Relaxed structures: GeSi2N4

In GeSi2N4 at 5 GPa, every Si atom was replaced by Sn or Hf. Each began in the structure of GeSi2N4, and the atoms and the lattice relaxed at 5 GPa within its symmetry.

GeSn2N4 (P21/m), at 5 GPa, relaxed in PBEsol (VASP):
{"group": "P2_1/m", "cell": {"a": 8.27, "b": 3.278, "c": 8.491, "beta": 117.6}, "sites": [["Ge", "2e", 0.4044, 0.25, 0.2482], ["N", "2e", 0.0073, 0.25, 0.3395], ["N", "2e", 0.3142, 0.25, 0.0053], ["N", "2e", 0.3333, 0.75, 0.3048], ["N", "2e", 0.3515, 0.75, 0.677], ["Sn", "2e", 0.164, 0.75, 0.4203], ["Sn", "2e", 0.2558, 0.75, 0.8554]]}

GeHf2N4 (P21/m), at 5 GPa, relaxed in PBEsol (VASP):
{"group": "P2_1/m", "cell": {"a": 7.764, "b": 3.322, "c": 8.48, "beta": 116.61}, "sites": [["Ge", "2e", 0.1254, 0.75, 0.7785], ["Hf", "2e", 0.2908, 0.75, 0.4287], ["Hf", "2e", 0.4562, 0.25, 0.1475], ["N", "2e", 0.003, 0.75, 0.2446], ["N", "2e", 0.2666, 0.75, 0.6561], ["N", "2e", 0.3449, 0.75, 0.999], ["N", "2e", 0.383, 0.25, 0.3523]]}
